Relaxed structures: In2Ga3As5

The amount of Ge in In2Ga3As5 was varied, by putting it in place of one In atom (site 1 of 2) in cells of 30 and 20 atoms. In each cell the atoms and the lattice relaxed.

In2Ga3As5 (Cm), relaxed in PBEsol (GPAW):
{"group": "Cm", "cell": {"a": 13.684, "b": 4.131, "c": 10.131, "beta": 119.38}, "sites": [["As", "2a", 0.0015, 0, 0.2606], ["As", "2a", 0.0884, 0.5, 0.636], ["As", "2a", 0.214, 0, 0.0673], ["As", "2a", 0.2958, 0.5, 0.4489], ["As", "2a", 0.4005, 0, 0.8361], ["Ga", "2a", 0.099, 0.5, 0.3999], ["Ga", "2a", 0.3056, 0.5, 0.211], ["Ga", "2a", 0.3939, 0, 0.5891], ["In", "2a", 0.0038, 0, 0.0029], ["In", "2a", 0.1975, 0, 0.7981]]}

In2Ga3As5 (Cm), relaxed in LDA (CP2K):
{"group": "Cm", "cell": {"a": 13.555, "b": 4.091, "c": 10.043, "beta": 119.33}, "sites": [["As", "2a", 0.0016, 0, 0.2616], ["As", "2a", 0.0874, 0.5, 0.6347], ["As", "2a", 0.2151, 0, 0.069], ["As", "2a", 0.2955, 0.5, 0.4487], ["As", "2a", 0.4005, 0, 0.8346], ["Ga", "2a", 0.099, 0.5, 0.4], ["Ga", "2a", 0.306, 0.5, 0.2119], ["Ga", "2a", 0.3934, 0, 0.5882], ["In", "2a", 0.0039, 0, 0.003], ["In", "2a", 0.1973, 0, 0.7983]]}

Ge substituting for In (site 1 of 2) in In2Ga3As5 (Cm), 16.7% Ge, relaxed in r2SCAN (VASP):
30
Lattice="6.8232 -6.1765 -0.0023 6.8232 6.1765 -0.0023 -4.9653 0 8.8466" pbc="T T T"
As 7.315 -4.195 1.408
As 7.315 4.195 1.408
As 7.378 0 1.453
In 3.108 -2.038 1.78
In 9.979 0 1.786
In 3.108 2.038 1.78
As 3.79 -4.109 3.241
As 3.823 0 3.242
As 3.79 4.109 3.241
Ga 6.212 -4.139 3.621
Ga 6.253 0 3.635
Ga 6.212 4.139 3.621
As 6.886 -2.073 4.854
As 0.036 0 4.882
As 6.886 2.073 4.854
Ga 2.492 -4.102 5.332
Ga 2.49 0 5.309
Ga 2.492 4.102 5.332
As 3.162 -2.043 6.545
As 3.162 2.043 6.545
As 9.91 0 6.591
Ga 5.6 -2.063 6.963
Ga -1.288 0 6.981
Ga 5.6 2.063 6.963
As -0.742 -2.054 8.24
As -0.742 2.054 8.24
As 6.187 0 8.251
In 1.817 -2.065 8.807
Ge 8.643 0 8.82
In 1.817 2.065 8.807

Ge substituting for In (site 1 of 2) in In2Ga3As5 (Cm), 16.7% Ge, relaxed in PBEsol (GPAW):
30
Lattice="6.8299 -6.1826 -0.0036 6.8299 6.1826 -0.0036 -4.972 0 8.8349" pbc="T T T"
As 7.331 -4.199 1.386
As 7.4 0 1.431
As 7.331 4.199 1.386
In 3.107 -2.04 1.778
In 9.992 0 1.776
In 3.107 2.04 1.778
As 3.779 -4.115 3.227
As 3.82 0 3.225
As 3.779 4.115 3.227
Ga 6.21 -4.147 3.607
Ga 6.26 0 3.616
Ga 6.21 4.147 3.607
As 6.89 -2.078 4.835
As 6.89 2.078 4.835
As 0.026 0 4.88
Ga 2.49 -4.103 5.334
Ga 2.487 0 5.301
Ga 2.49 4.103 5.334
As 3.164 -2.04 6.545
As 3.164 2.04 6.545
As 9.908 0 6.606
Ga 5.61 -2.066 6.953
Ga -1.288 0 6.992
Ga 5.61 2.066 6.953
As -0.735 -2.061 8.247
As 6.207 0 8.247
As -0.735 2.061 8.247
In 1.819 -2.065 8.791
Ge 8.651 0 8.806
In 1.819 2.065 8.791

Ge substituting for In (site 1 of 2) in In2Ga3As5 (Cm), 16.7% Ge, relaxed in LDA (CP2K):
30
Lattice="6.7645 -6.1219 -0.0036 6.7645 6.1219 -0.0036 -4.9243 0 8.7557" pbc="T T T"
As 7.251 -4.165 1.379
As 7.322 0 1.432
As 7.251 4.165 1.379
In 3.08 -2.019 1.761
In 9.899 0 1.761
In 3.08 2.019 1.761
As 3.748 -4.074 3.211
As 3.791 0 3.209
As 3.748 4.074 3.211
Ga 6.152 -4.109 3.579
Ga 6.203 0 3.593
Ga 6.152 4.109 3.579
As 6.828 -2.06 4.792
As 0.027 0 4.839
As 6.828 2.06 4.792
Ga 2.465 -4.062 5.289
Ga 2.461 0 5.253
Ga 2.465 4.062 5.289
As 3.139 -2.018 6.478
As 9.812 0 6.544
As 3.139 2.018 6.478
Ga 5.558 -2.046 6.883
Ga -1.281 0 6.923
Ga 5.558 2.046 6.883
As -0.735 -2.04 8.158
As 6.15 0 8.161
As -0.735 2.04 8.158
In 1.8 -2.045 8.71
Ge 8.565 0 8.727
In 1.8 2.045 8.71

Ge substituting for In (site 1 of 2) in In2Ga3As5 (Cm), 25% Ge, relaxed in r2SCAN (VASP):
20
Lattice="-6.8245 2.0669 0.0053 -0.0054 8.2497 -0.009 -1.8498 -2.0516 -8.811" pbc="T T T"
As -8.185 2.014 -7.418
As -8.155 6.256 -7.418
In -5.573 2.056 -7.047
In -5.539 6.208 -7.021
As -4.875 0.028 -5.562
As -4.895 4.116 -5.584
Ga -2.452 -0.007 -5.203
Ga -2.462 4.139 -5.217
As -1.807 2.069 -3.983
As -1.807 6.192 -3.972
Ga -6.195 4.134 -3.493
Ga -6.203 8.262 -3.497
As -5.522 6.207 -2.299
As -5.57 2.064 -2.212
Ga -3.099 2.063 -1.861
Ga -3.092 6.201 -1.869
As -2.601 4.133 -0.614
As -2.496 8.256 -0.585
In -0.047 4.125 -0.057
Ge -0.038 8.24 -0.026

Ge substituting for In (site 1 of 2) in In2Ga3As5 (Cm), 25% Ge, relaxed in PBEsol (GPAW):
20
Lattice="-6.8263 2.0722 0.0053 -0.0065 8.2675 -0.0096 -1.8497 -2.0551 -8.7921" pbc="T T T"
As -8.179 2.023 -7.418
As -8.144 6.272 -7.42
In -5.578 2.062 -7.035
In -5.539 6.228 -7.001
As -4.885 0.036 -5.559
As -4.912 4.124 -5.586
Ga -2.453 -0.008 -5.197
Ga -2.469 4.152 -5.218
As -1.812 2.076 -3.984
As -1.812 6.205 -3.968
Ga -6.2 4.141 -3.476
Ga -6.209 8.279 -3.482
As -5.523 6.22 -2.287
As -5.578 2.068 -2.19
Ga -3.096 2.064 -1.853
Ga -3.087 6.214 -1.855
As -2.593 4.14 -0.601
As -2.487 8.274 -0.569
In -0.046 4.135 -0.058
Ge -0.036 8.257 -0.022

Ge substituting for In (site 1 of 2) in In2Ga3As5 (Cm), 25% Ge, relaxed in LDA (CP2K):
20
Lattice="-6.7587 2.0523 0.0041 -0.0065 8.1877 -0.0101 -1.8327 -2.0347 -8.7111" pbc="T T T"
As -8.108 1.996 -7.345
As -8.073 6.219 -7.347
In -5.521 2.04 -6.973
In -5.482 6.171 -6.936
As -4.829 0.037 -5.493
As -4.861 4.084 -5.523
Ga -2.445 4.113 -5.166
Ga -2.426 -0.011 -5.144
As -1.792 2.056 -3.951
As -1.791 6.144 -3.931
Ga -6.141 4.1 -3.441
Ga -6.15 8.2 -3.448
As -5.464 6.161 -2.276
As -5.522 2.047 -2.172
Ga -3.066 2.045 -1.844
Ga -3.057 6.156 -1.846
As -2.575 4.101 -0.612
As -2.462 8.195 -0.577
In -0.047 4.095 -0.06
Ge -0.039 8.178 -0.024
